Relaxed structures from a DFT study of interstitial Cr in GaAs (F-43m)

They can include metastable forms and reference structures, such as a clean host or a free molecule. Learned potentials proposed many of the starting structures, and made any amorphous part.

A periodic cell (As27CrGa27, charge -2, atomic moments summing to 2.3 μB), relaxed in HSE06:
55
Lattice="-8.502 0 8.502 0 8.502 8.502 -8.502 8.502 0" pbc="T T T"
Ga -2.843 5.655 2.831
As -4.249 4.209 4.243
As -7.085 7.075 4.231
As -9.911 9.887 4.162
Ga -8.478 2.838 5.639
Ga -8.566 8.451 5.643
Ga -11.379 11.202 5.621
Ga -5.665 5.649 5.651
Ga -5.755 11.312 5.704
Ga -8.614 14.065 5.713
Ga -14.188 8.462 5.773
As -9.956 6.994 7.038
As -7.078 4.258 7.092
As -4.238 7.075 7.062
As -7.128 9.83 7.083
As -12.79 9.903 7.137
As -9.98 12.613 7.072
Ga -11.303 14.118 8.429
Ga -8.487 0.047 8.469
Ga -11.343 2.891 8.468
Ga -8.461 5.724 8.518
Ga -11.345 8.432 8.467
Ga -5.674 8.463 8.509
Ga -8.53 11.244 8.513
Ga -14.131 11.379 8.532
Ga -5.752 14.085 8.622
As -4.218 9.933 9.841
As -9.812 15.514 9.783
As -9.902 4.274 9.907
As -12.786 7.067 9.927
As -9.92 9.813 9.936
As -15.575 9.958 9.918
As -12.683 12.786 9.901
As -6.974 7.023 9.998
As -7.114 12.627 9.975
Ga -2.688 8.498 11.074
Ga -14.166 8.521 11.341
Ga -11.305 11.324 11.31
Ga -8.467 14.128 11.308
Ga -8.495 2.859 11.352
Ga -8.447 8.439 11.36
Ga -5.642 11.229 11.366
Ga -13.821 14.272 11.452
As -9.865 12.741 12.702
As -9.931 7.064 12.77
As -7.07 9.859 12.812
As -12.773 9.969 12.758
As -15.64 12.775 12.785
As -12.468 16.064 12.803
Cr -13.938 14.333 13.933
Ga -11.379 14.127 13.975
Ga -11.349 8.521 14.145
As -9.929 9.957 15.56
As -12.875 12.755 15.655
As -15.698 15.489 15.664

A periodic cell (As27CrGa27, charge -1, atomic moments summing to 2.8 μB), relaxed in HSE06:
55
Lattice="-8.502 0 8.502 0 8.502 8.502 -8.502 8.502 0" pbc="T T T"
Ga -2.842 0.094 2.779
Ga -5.657 8.459 2.831
As -7.155 7.018 4.105
As -4.262 4.257 4.195
As -9.903 9.91 4.223
Ga -5.624 0.046 5.603
Ga -2.808 2.854 5.596
Ga -5.684 5.713 5.586
Ga -8.485 8.442 5.587
Ga -2.808 8.414 5.732
Ga -5.666 11.251 5.671
As -7.077 4.268 7.018
As -9.912 7.07 7.047
As -12.701 9.939 7.043
As -9.861 12.73 6.995
As -4.213 6.954 7.107
As -7.093 9.831 7.066
Ga -5.636 2.874 8.428
Ga -16.771 8.578 8.432
Ga -8.481 11.321 8.45
Ga -8.494 5.652 8.467
Ga -5.632 8.422 8.462
Ga -11.3 8.505 8.477
Ga -2.79 11.255 8.484
Ga -11.201 14.024 8.532
As -10.09 16.026 9.537
As -7.074 12.795 9.81
As -9.902 4.222 9.885
As -12.723 7.085 9.885
As -7.086 7.065 9.903
As -9.921 9.946 9.907
As -4.31 9.93 9.881
As -15.47 9.975 9.908
As -12.857 12.672 10.035
Ga -8.623 14.26 10.993
Cr -11.092 14.215 11.063
Ga -11.314 5.655 11.302
Ga -8.505 8.501 11.295
Ga -16.982 11.315 11.303
Ga -5.702 11.384 11.256
Ga -5.766 5.613 11.373
Ga -11.371 11.247 11.412
As -9.9 7.076 12.73
As -7.073 9.938 12.686
As -12.739 15.548 12.735
As -12.743 9.803 12.804
As -15.6 12.691 12.79
As -9.96 12.716 12.786
Ga -8.473 5.665 14.138
Ga -8.492 11.322 14.131
Ga -11.349 14.086 14.221
As -15.481 15.571 15.504
As -9.842 9.885 15.554
As -12.745 12.668 15.591
Ga -14.102 14.145 16.954

A periodic cell (As27CrGa27, charge +4, atomic moments summing to 3.4 μB), relaxed in HSE06:
55
Lattice="-8.502 0 8.502 0 8.502 8.502 -8.502 8.502 0" pbc="T T T"
Ga -0.011 0.021 0.013
Ga -2.824 2.834 0.04
Ga -5.705 5.719 0.041
Ga -2.821 0.002 2.825
Ga -0.022 2.834 2.827
Ga -8.5 5.721 2.821
Ga -5.676 2.862 2.855
Ga -2.855 5.697 2.858
As -4.261 4.251 4.264
As -7.082 7.091 4.261
As -9.943 9.915 4.266
Ga -8.511 8.525 5.636
Ga -5.702 0.002 5.705
Ga -8.505 2.834 5.7
Ga -2.849 2.862 5.674
Ga -5.67 5.695 5.669
Ga -0.024 5.718 5.704
Ga -11.227 5.782 5.819
Ga -5.81 11.284 5.821
As -7.087 4.258 7.08
As -4.259 7.093 7.079
As -12.759 9.912 7.08
As -9.931 12.746 7.088
As -9.86 7.145 7.169
As -7.153 9.858 7.157
Ga -5.7 2.833 8.486
Ga -8.511 5.632 8.517
Ga -2.82 5.716 8.486
Ga -11.393 8.525 8.518
Ga -5.63 8.525 8.512
Ga -8.514 11.388 8.515
As -7.161 7.146 9.865
As -15.608 9.924 9.915
As -9.871 9.858 9.876
As -7.094 12.745 9.942
As -12.764 12.752 9.9
As -9.921 15.588 9.915
As -9.939 4.259 9.95
As -12.766 7.094 9.952
As -4.265 9.913 9.953
Ga -5.795 5.775 11.215
Ga -11.224 11.286 11.202
Ga -14.202 8.554 11.33
Ga -8.514 8.525 11.396
As -9.944 7.092 12.77
As -7.082 9.914 12.767
As -12.763 9.99 12.766
As -15.601 12.751 12.768
Cr -12.756 12.761 12.777
As -9.928 12.752 12.765
As -12.761 15.529 12.77
Ga -11.329 8.555 14.199
As -9.92 9.922 15.616
As -12.765 12.751 15.631
As -15.608 15.587 15.615

A periodic cell (As27CrGa27, charge +3, atomic moments summing to 4.1 μB), relaxed in HSE06:
55
Lattice="-8.502 0 8.502 0 8.502 8.502 -8.502 8.502 0" pbc="T T T"
Ga -5.71 5.703 0.01
Ga -2.816 0.084 2.823
Ga -5.688 2.875 2.848
Ga -2.837 5.675 2.85
Ga -5.704 8.466 2.827
As -4.263 4.256 4.263
As -7.116 7.059 4.264
As -9.91 9.96 4.27
Ga -8.516 8.518 5.637
Ga -5.707 0.082 5.702
Ga -2.838 2.876 5.679
Ga -5.688 5.675 5.677
Ga -2.818 8.465 5.703
Ga -11.286 5.855 5.772
Ga -5.75 11.187 5.788
As -7.107 4.246 7.09
As -4.269 7.059 7.101
As -12.756 9.957 7.102
As -9.915 12.763 7.096
As -9.871 7.151 7.162
As -7.148 9.852 7.157
Ga -8.512 0.029 8.515
Ga -11.323 2.845 8.508
Ga -5.702 2.845 8.523
Ga -8.513 5.642 8.515
Ga -2.814 5.703 8.516
Ga -11.4 8.518 8.512
Ga -5.626 8.517 8.517
Ga -8.514 11.374 8.516
As -9.917 4.246 9.942
As -12.757 7.06 9.929
As -7.155 7.152 9.869
As -15.586 9.905 9.933
As -9.878 9.852 9.876
As -4.271 9.958 9.927
As -7.11 12.764 9.934
As -9.938 15.625 9.926
As -12.752 12.756 9.956
Ga -11.28 11.189 11.241
Ga -5.741 5.85 11.256
Ga -16.971 11.347 11.335
Ga -8.548 14.208 11.317
Ga -8.511 8.518 11.395
As -10.007 12.751 12.747
As -9.909 7.057 12.767
As -12.763 9.848 12.769
As -7.117 9.961 12.762
As -15.521 12.75 12.787
Cr -12.76 12.757 12.775
As -12.764 15.681 12.763
Ga -8.557 11.349 14.198
Ga -16.979 14.206 14.215
As -9.94 9.904 15.6
As -12.773 12.754 15.577
As -15.588 15.625 15.605

A periodic cell (As27CrGa27, charge +3, atomic moments summing to 2.8 μB), relaxed in DD-RSH-CAM:
55
Lattice="-8.502 0 8.502 0 8.502 8.502 -8.502 8.502 0" pbc="T T T"
Ga -0.008 0.012 0.008
Ga -2.826 2.826 0.03
Ga -5.704 5.711 0.041
Ga -0.017 2.822 2.828
Ga -5.671 2.853 2.848
Ga -8.507 5.705 2.835
Ga -11.324 8.496 2.827
Ga -2.849 5.683 2.85
As -4.258 4.253 4.26
As -7.078 7.091 4.265
As -9.94 9.915 4.265
Ga -8.506 8.515 5.641
Ga -5.694 0.004 5.697
Ga -8.5 2.825 5.698
Ga -2.845 2.852 5.668
Ga -5.669 5.679 5.669
Ga -0.027 5.708 5.704
Ga -11.246 5.782 5.836
Ga -5.81 11.299 5.822
As -7.085 4.258 7.085
As -4.262 7.09 7.079
As -12.754 9.92 7.079
As -9.938 12.75 7.09
As -9.862 7.158 7.174
As -7.149 9.869 7.155
Ga -5.695 2.821 8.492
Ga -8.51 5.634 8.511
Ga -2.825 5.705 8.496
Ga -11.389 8.524 8.525
Ga -5.635 8.516 8.508
Ga -8.511 11.384 8.515
As -9.933 4.256 9.946
As -7.173 7.162 9.859
As -15.605 9.92 9.919
As -9.868 9.87 9.875
As -4.262 9.914 9.95
As -12.779 12.767 9.893
As -7.095 12.755 9.949
As -9.918 15.59 9.919
As -12.765 7.099 9.958
Ga -5.821 5.771 11.214
Ga -11.202 11.311 11.191
Ga -14.194 8.543 11.343
Ga -8.52 8.524 11.394
Cr -12.756 12.76 12.749
As -9.948 7.093 12.768
As -7.08 9.922 12.762
As -12.753 10.005 12.765
As -15.614 12.763 12.765
As -9.924 12.767 12.789
As -12.77 15.536 12.766
Ga -11.336 8.538 14.198
As -9.922 9.924 15.611
As -12.763 12.763 15.64
As -15.602 15.592 15.608

A periodic cell (As27CrGa27, charge +2, atomic moments summing to 3.5 μB), relaxed in DD-RSH-CAM:
55
Lattice="-8.502 0 8.502 0 8.502 8.502 -8.502 8.502 0" pbc="T T T"
Ga -2.819 0.019 2.807
Ga -2.839 5.648 2.826
Ga -5.708 8.44 2.792
As -4.258 4.243 4.239
As -7.109 7.04 4.242
As -9.921 9.928 4.247
Ga -8.511 8.485 5.617
Ga -5.703 0.03 5.683
Ga -2.84 2.838 5.654
Ga -5.674 5.648 5.655
Ga -2.823 8.462 5.672
Ga -5.764 11.155 5.734
Ga -11.278 5.808 5.772
As -7.1 4.237 7.06
As -9.868 7.131 7.139
As -4.262 7.053 7.075
As -7.149 9.842 7.127
As -12.753 9.931 7.073
As -9.925 12.744 7.068
Ga -5.7 2.81 8.487
Ga -8.51 5.609 8.488
Ga -11.388 8.49 8.491
Ga -5.633 8.49 8.489
Ga -0.007 8.495 8.493
Ga -2.825 11.31 8.488
Ga -8.514 11.355 8.493
Ga -11.323 14.173 8.497
Ga -5.702 14.167 8.488
As -7.162 7.14 9.841
As -9.925 4.234 9.914
As -12.757 7.045 9.901
As -9.88 9.844 9.852
As -15.593 9.895 9.906
As -4.265 9.924 9.91
As -12.772 12.742 9.92
As -7.1 12.738 9.919
As -9.929 15.592 9.904
Ga -5.746 5.832 11.225
Ga -11.296 11.172 11.196
Ga -16.993 11.313 11.312
Ga -5.674 11.336 11.329
Ga -8.535 14.168 11.307
Ga -8.516 8.495 11.369
As -9.917 7.048 12.743
As -12.769 9.838 12.724
As -7.103 9.934 12.737
As -15.531 12.737 12.744
As -9.997 12.725 12.728
Cr -12.748 12.754 12.75
As -12.761 15.644 12.752
Ga -8.534 11.314 14.174
Ga -16.989 14.17 14.179
As -9.933 9.891 15.579
As -12.783 12.719 15.554
As -15.594 15.592 15.582

A periodic cell (As27CrGa27, charge +1, atomic moments summing to 4 μB), relaxed in DD-RSH-CAM:
55
Lattice="-8.502 0 8.502 0 8.502 8.502 -8.502 8.502 0" pbc="T T T"
Ga -2.799 0.054 2.774
Ga -8.43 5.671 2.777
As -4.236 4.242 4.221
As -7.067 7.086 4.223
As -9.889 9.913 4.222
Ga -2.817 2.824 5.626
Ga -5.654 5.658 5.63
Ga -8.487 8.493 5.643
Ga -11.324 5.66 5.674
As -7.082 4.256 7.041
As -4.25 7.088 7.038
As -12.712 9.885 7.033
As -9.884 12.723 7.033
As -9.898 7.079 7.055
As -7.069 9.909 7.052
Ga -8.409 0.045 8.377
Ga -5.714 2.74 8.377
Ga -2.815 5.646 8.38
Ga -8.499 5.657 8.48
Ga -11.32 8.478 8.481
Ga -5.657 8.494 8.472
Ga -8.484 11.32 8.472
As -12.809 12.67 9.788
As -9.838 15.642 9.791
As -9.907 4.243 9.892
As -12.736 7.072 9.893
As -7.081 7.085 9.875
As -15.57 9.903 9.893
As -9.896 9.899 9.874
As -4.248 9.923 9.873
As -7.059 12.734 9.872
Cr -11.33 14.165 11.208
Ga -8.492 2.829 11.303
Ga -5.708 5.644 11.283
Ga -11.323 5.658 11.312
Ga -14.15 8.486 11.307
Ga -8.498 8.485 11.308
Ga -11.334 11.272 11.283
Ga -5.649 11.334 11.309
As -9.907 7.074 12.723
As -12.747 9.908 12.724
As -7.073 9.908 12.702
As -15.571 12.732 12.721
As -9.864 12.707 12.74
As -12.77 15.622 12.733
Ga -8.489 5.653 14.126
Ga -11.325 8.489 14.131
Ga -14.157 11.325 14.143
Ga -5.683 8.521 14.156
Ga -8.458 11.295 14.159
As -9.92 9.918 15.54
As -15.55 15.549 15.532
As -12.742 12.737 15.554
Ga -11.321 11.336 16.98
Ga -14.143 14.157 16.98

A periodic cell (As27CrGa27, atomic moments summing to 3.7 μB), relaxed in DD-RSH-CAM:
55
Lattice="-8.502 0 8.502 0 8.502 8.502 -8.502 8.502 0" pbc="T T T"
Ga -2.941 5.578 2.807
Ga -8.487 5.672 2.828
Ga -11.318 8.5 2.827
Ga -8.501 11.304 2.811
As -7.071 7.091 4.246
As -4.271 4.219 4.268
As -9.904 9.915 4.251
Ga -8.478 2.84 5.656
Ga -11.313 5.673 5.66
Ga -5.665 5.661 5.656
Ga -14.159 8.505 5.663
Ga -8.492 8.491 5.663
Ga -11.324 11.325 5.662
Ga -8.505 14.178 5.688
As -4.21 7.068 7.043
As -7.053 4.257 7.067
As -9.897 7.081 7.089
As -12.735 9.917 7.08
As -7.084 9.939 7.058
As -9.91 12.744 7.08
Ga -5.576 8.557 8.393
Ga -2.879 11.257 8.413
Ga -5.658 2.834 8.491
Ga -8.449 5.646 8.469
Ga -14.166 5.669 8.498
Ga -16.988 8.497 8.499
Ga -11.321 8.495 8.494
Ga -8.49 11.336 8.502
Ga -11.318 14.168 8.493
As -6.983 7.217 9.842
As -10.02 4.179 9.854
As -12.748 7.093 9.903
As -15.571 9.925 9.906
As -9.914 9.924 9.909
As -4.234 9.914 9.911
As -12.737 12.755 9.9
As -7.073 12.755 9.913
As -9.905 15.587 9.91
Cr -8.513 5.682 11.205
Ga -5.618 5.697 11.303
Ga -14.168 8.496 11.324
Ga -8.474 8.537 11.319
Ga -11.321 11.343 11.326
Ga -5.668 11.324 11.323
As -9.985 7.091 12.747
As -12.741 9.923 12.724
As -9.901 12.756 12.745
As -7.071 9.92 12.754
As -15.541 12.738 12.765
As -12.73 15.597 12.753
Ga -11.348 8.522 14.169
Ga -14.133 11.314 14.176
As -9.884 9.904 15.556
As -12.747 12.769 15.566
As -15.572 15.592 15.578

A periodic cell (As27CrGa27, charge +4, atomic moments summing to 2.2 μB), relaxed in DD-RSH-CAM:
55
Lattice="-8.502 0 8.502 0 8.502 8.502 -8.502 8.502 0" pbc="T T T"
Ga -0.011 0.014 0.015
Ga -5.707 5.721 0.03
Ga -2.821 0.013 2.82
Ga -8.498 5.714 2.82
Ga -5.694 8.524 2.831
Ga -5.667 2.842 2.85
Ga -2.846 5.671 2.85
As -4.256 4.239 4.261
As -7.076 7.081 4.274
As -9.927 9.922 4.263
Ga -8.504 8.514 5.638
Ga -5.706 0.021 5.706
Ga -8.516 2.83 5.698
Ga -2.845 2.842 5.67
Ga -5.666 5.668 5.67
Ga -0.031 5.727 5.713
Ga -2.832 8.529 5.695
Ga -11.232 5.849 5.816
Ga -5.829 11.259 5.826
As -7.085 4.25 7.088
As -4.265 7.082 7.078
As -12.76 9.929 7.097
As -9.936 12.741 7.093
As -9.844 7.175 7.189
As -7.163 9.849 7.168
Ga -11.32 2.826 8.507
Ga -5.694 2.832 8.518
Ga -8.508 5.627 8.508
Ga -2.824 5.71 8.505
Ga -11.391 8.522 8.525
Ga -5.631 8.515 8.504
Ga -8.511 11.378 8.513
As -7.19 7.181 9.842
As -9.933 4.252 9.935
As -15.599 9.913 9.923
As -9.86 9.856 9.864
As -4.26 9.926 9.93
As -7.088 12.739 9.941
As -9.923 15.59 9.925
As -12.755 7.085 9.954
As -12.765 12.764 9.978
Ga -5.823 5.849 11.232
Ga -11.2 11.259 11.202
Ga -8.508 2.825 11.319
Ga -8.524 8.525 11.396
As -9.951 7.089 12.759
As -7.094 9.931 12.764
As -12.767 9.993 12.768
As -15.577 12.755 12.776
Cr -12.764 12.758 12.764
As -9.967 12.765 12.77
As -12.765 15.562 12.768
As -9.919 9.912 15.605
As -12.771 12.757 15.57
As -15.606 15.599 15.612

A periodic cell (As27CrGa27, charge -2, atomic moments summing to 2.5 μB), relaxed in DD-RSH-CAM:
55
Lattice="-8.502 0 8.502 0 8.502 8.502 -8.502 8.502 0" pbc="T T T"
Ga -8.503 11.325 2.826
As -4.245 4.23 4.242
As -7.073 7.073 4.235
As -9.889 9.889 4.2
Ga -11.393 11.208 5.608
Ga -5.661 5.656 5.66
Ga -8.506 8.477 5.662
Ga -5.682 11.331 5.672
Ga -8.623 14.051 5.689
Ga -14.268 8.502 5.774
As -9.943 7.035 7.029
As -7.081 4.258 7.085
As -4.238 7.074 7.072
As -12.794 9.896 7.119
As -7.081 9.882 7.078
As -9.998 12.628 7.068
Ga -8.5 0.01 8.5
Ga -11.32 2.832 8.501
Ga -8.484 5.698 8.497
Ga -11.326 8.467 8.47
Ga -5.668 8.475 8.507
Ga -8.506 11.291 8.491
Ga -14.152 11.354 8.512
Ga -11.318 14.126 8.459
Ga -5.683 14.05 8.629
As -9.834 15.506 9.828
As -9.902 4.265 9.907
As -12.758 7.077 9.917
As -15.57 9.93 9.911
As -9.916 9.868 9.914
As -4.21 9.901 9.875
As -12.712 12.773 9.903
As -7.011 7.036 9.965
As -7.093 12.635 9.979
Ga -2.672 8.493 11.151
Ga -11.331 5.663 11.332
Ga -14.159 8.502 11.336
Ga -8.468 8.473 11.328
Ga -11.322 11.331 11.32
Ga -8.465 14.129 11.32
Ga -5.619 11.24 11.367
Ga -13.908 14.246 11.422
As -15.639 12.757 12.739
As -9.885 12.751 12.71
As -12.603 16.004 12.749
As -9.913 7.075 12.755
As -12.752 9.934 12.754
As -7.101 9.897 12.787
Ga -11.377 14.176 13.967
Cr -14.015 14.307 14.011
Ga -11.332 8.498 14.159
Ga -8.498 11.343 14.154
As -9.911 9.927 15.569
As -12.76 12.751 15.637
As -15.688 15.481 15.688

A periodic cell (As27CrGa27, charge -1, atomic moments summing to 3.1 μB), relaxed in DD-RSH-CAM:
55
Lattice="-8.502 0 8.502 0 8.502 8.502 -8.502 8.502 0" pbc="T T T"
Ga -8.434 5.723 2.745
Ga -2.771 0.034 2.752
As -4.248 4.249 4.226
As -7.069 7.092 4.234
As -9.91 9.917 4.223
Ga -2.815 2.826 5.635
Ga -5.654 5.666 5.649
Ga -8.499 8.497 5.645
Ga -2.822 8.475 5.653
As -7.084 4.246 7.042
As -12.725 9.895 7.03
As -9.888 12.745 7.024
As -9.912 7.076 7.053
As -4.234 7.07 7.068
As -7.08 9.907 7.067
Ga -8.362 0.028 8.346
Ga -5.703 2.746 8.407
Ga -11.264 14.142 8.436
Ga -8.501 5.652 8.479
Ga -11.326 8.484 8.482
Ga -5.656 8.486 8.48
Ga -8.501 11.335 8.481
As -9.791 15.773 9.765
As -9.913 4.239 9.891
As -12.748 7.075 9.891
As -7.089 7.08 9.885
As -15.573 9.901 9.881
As -9.918 9.916 9.889
As -4.255 9.922 9.883
As -12.873 12.667 9.856
As -7.065 12.753 9.874
Cr -11.22 14.172 11.071
Ga -8.496 2.806 11.3
Ga -5.728 5.612 11.305
Ga -11.329 5.655 11.313
Ga -14.157 8.492 11.314
Ga -8.502 8.49 11.309
Ga -11.355 11.291 11.312
Ga -5.657 11.33 11.31
As -9.912 7.075 12.725
As -12.747 9.895 12.741
As -7.069 9.905 12.707
As -15.592 12.717 12.726
As -9.879 12.734 12.732
As -12.767 15.587 12.703
Ga -8.493 5.638 14.125
Ga -5.654 8.485 14.134
Ga -14.166 11.316 14.147
Ga -8.47 11.299 14.147
Ga -11.334 14.146 14.163
As -9.905 9.918 15.537
As -15.528 15.538 15.499
As -12.74 12.726 15.553
Ga -11.32 11.311 16.979
Ga -14.14 14.143 16.971

A periodic cell (As27CrGa27, charge +4, atomic moments summing to 3.5 μB), relaxed in DD-RSH-CAM:
55
Lattice="-8.502 0 8.502 0 8.502 8.502 -8.502 8.502 0" pbc="T T T"
Ga -0.011 0.019 0.009
Ga -2.83 2.835 0.027
Ga -5.701 5.716 0.043
Ga -0.013 2.831 2.833
Ga -5.673 2.857 2.849
Ga -8.506 5.707 2.837
Ga -11.328 8.498 2.829
Ga -2.851 5.691 2.853
As -4.259 4.241 4.26
As -7.072 7.086 4.258
As -9.941 9.908 4.261
Ga -8.506 8.518 5.636
Ga -5.691 0.002 5.694
Ga -8.506 2.835 5.692
Ga -2.844 2.857 5.67
Ga -5.668 5.686 5.667
Ga -0.027 5.714 5.701
Ga -11.244 5.785 5.841
Ga -5.818 11.304 5.83
As -7.083 4.247 7.083
As -4.257 7.085 7.073
As -12.76 9.913 7.078
As -9.937 12.748 7.088
As -9.857 7.158 7.176
As -7.154 9.856 7.158
Ga -5.69 2.831 8.497
Ga -8.51 5.636 8.512
Ga -2.827 5.708 8.495
Ga -11.393 8.527 8.524
Ga -5.631 8.519 8.507
Ga -8.51 11.389 8.513
As -9.936 4.245 9.948
As -7.174 7.161 9.855
As -15.603 9.914 9.921
As -9.865 9.86 9.87
As -4.259 9.908 9.95
As -12.776 12.766 9.899
As -7.093 12.75 9.948
As -9.918 15.58 9.92
As -12.769 7.095 9.962
Ga -5.822 5.778 11.213
Ga -11.195 11.315 11.186
Ga -14.188 8.558 11.349
Ga -8.52 8.527 11.396
As -9.952 7.089 12.772
As -7.08 9.914 12.768
As -12.755 10.012 12.766
As -15.611 12.76 12.766
Cr -12.757 12.761 12.753
As -9.929 12.767 12.785
As -12.766 15.522 12.765
Ga -11.343 8.553 14.191
As -9.924 9.919 15.609
As -12.767 12.76 15.639
As -15.603 15.584 15.61

A periodic cell (As27CrGa27, charge +3, atomic moments summing to 4.2 μB), relaxed in DD-RSH-CAM:
55
Lattice="-8.502 0 8.502 0 8.502 8.502 -8.502 8.502 0" pbc="T T T"
Ga -0.011 0.022 0.01
Ga -5.703 5.697 0.016
Ga -2.82 0.039 2.829
Ga -5.676 2.863 2.845
Ga -2.841 5.677 2.848
Ga -5.692 8.492 2.835
As -4.26 4.254 4.261
As -7.105 7.064 4.259
As -9.918 9.944 4.263
Ga -8.507 8.516 5.637
Ga -5.708 0.059 5.708
Ga -2.84 2.863 5.672
Ga -5.68 5.676 5.672
Ga -2.825 8.487 5.692
Ga -11.283 5.847 5.791
Ga -5.737 11.207 5.811
As -7.1 4.251 7.086
As -4.264 7.067 7.095
As -12.759 9.952 7.099
As -9.926 12.76 7.088
As -9.866 7.16 7.166
As -7.149 9.863 7.158
Ga -11.327 2.84 8.514
Ga -5.698 2.844 8.518
Ga -8.51 5.642 8.512
Ga -2.822 5.694 8.512
Ga -11.392 8.521 8.517
Ga -5.631 8.517 8.51
Ga -8.514 11.385 8.517
As -9.919 4.247 9.944
As -12.761 7.071 9.935
As -7.167 7.168 9.863
As -15.591 9.908 9.93
As -9.876 9.863 9.874
As -4.26 9.939 9.935
As -12.772 12.773 9.946
As -7.101 12.762 9.945
As -9.928 15.603 9.926
Ga -11.29 11.203 11.216
Ga -5.765 5.858 11.253
Ga -16.982 11.343 11.34
Ga -8.54 14.19 11.336
Ga -8.518 8.526 11.396
As -9.919 7.064 12.768
As -12.761 9.881 12.771
As -7.105 9.955 12.766
As -15.524 12.748 12.784
Cr -12.759 12.766 12.755
As -10.008 12.751 12.757
As -12.771 15.66 12.773
Ga -8.541 11.35 14.192
Ga -16.991 14.192 14.198
As -9.936 9.912 15.6
As -12.761 12.764 15.592
As -15.598 15.606 15.605
